Computed properties of WZrSe4 (P-6m2)

WZrSe4 was modelled from WMoSe4 (P-6m2; itself made from WSe2 by substitution) by replacing Mo by Zr.

We optimised the atoms and lattice with plane-wave PBE+D3(BJ) in VASP, keeping the symmetry.

Computing times, on virtual CPUs of a shared server
Method | k-points | One run
PBE+D3(BJ) (VASP) | 13×13×3 | 88 s on 1 CPU
One run is the wall time to compute the 6-atom cell from scratch, at fixed geometry with those k-points, plus any analysis of its bands, orbitals and charges, which differs between methods.

The density of states is a broadened average over interpolated bands, and can be 20% or more from the value at the Fermi level itself. The orbitals' densities at the program's own Fermi level add up to more than the PBE+D3(BJ) density of states. Two such values in three are over 10% too low, and some by half.

Hexagonal, P-6m2 (No. 187), with a = 3.460 Å, c = 12.726 Å
Se 2h (1/3, 2/3, 0.3624), 2i (2/3, 1/3, 0.1274)
Zr 1f (2/3, 1/3, 1/2)
W 1c (1/3, 2/3, 0)

Property | PBE+D3(BJ)
Formation energy (eV/atom) | −0.801
Volume per atom (Å³) | 21.98
Density of states at E_F (states/eV per atom) | 0.21

It has no band gap in PBE+D3(BJ), and the states at the Fermi level are mainly Zr d and Se p. Local-orbital optB88-vdW in the program SIESTA disagrees on the volume per atom, giving 23.90 Å³.